Computed properties of Hf2Zr2SeS3Te4 (Cm)

Hf2Zr2SeS3Te4 was modelled from HfTiSe2Te2 (P-3m1; itself made from HfSe2 by substitution) by replacing Ti by Zr, then replacing 75% of the Se by S in an ordered pattern.

The geometry is from r2SCAN+D3(BJ) (VASP, 450 eV cutoff) under symmetry constraints. Values from rev-vdW-DF2 (VASP) follow a separate relaxation.

Computing times, on virtual CPUs of a shared AMD EPYC server
Method | k-points | One run
r2SCAN+D3(BJ) (VASP) | 8×8×8 | 5.4 min on 16 CPUs
rev-vdW-DF2 (VASP) | 8×8×8 | 3.5 min on 16 CPUs
One run is the wall time to compute the 12-atom cell from scratch, at fixed geometry with those k-points, plus any analysis of its bands, orbitals and charges, which differs between methods.

The formation energy's elemental references include the S8 molecule. The density of states is a broadened average over interpolated bands, and can be 20% or more from the value at the Fermi level itself.

The crystal is monoclinic (Cm). Its primitive cell in extended XYZ format, in Å:
12
Lattice="-3.8125 0 0 0 6.6003 0.0012 1.9063 -3.3024 -12.769" pbc="T T T"
Zr -1.906 3.281 -12.706
Zr 0 0.02 -12.721
S -1.906 -1.107 -11.359
S 0 2.206 -11.333
S 0 4.402 -1.339
Se -1.906 1.102 -1.517
Te 0 4.401 -8.213
Te -1.906 1.094 -8.209
Te -1.906 -1.109 -4.585
Te 0 2.202 -4.593
Hf -1.906 3.297 -6.406
Hf 0 -0.004 -6.394

Method | Formation energy (eV/atom) | Volume per atom (Å³) | Density of states within 0.4 eV of E_F (states/eV per atom)
r2SCAN+D3(BJ) | −1.365 | 26.78 | 0.28
rev-vdW-DF2 | −1.205 | 26.12 | 0.31

It has no band gap in r2SCAN+D3(BJ), and the states at the Fermi level are mainly Zr d and Hf d.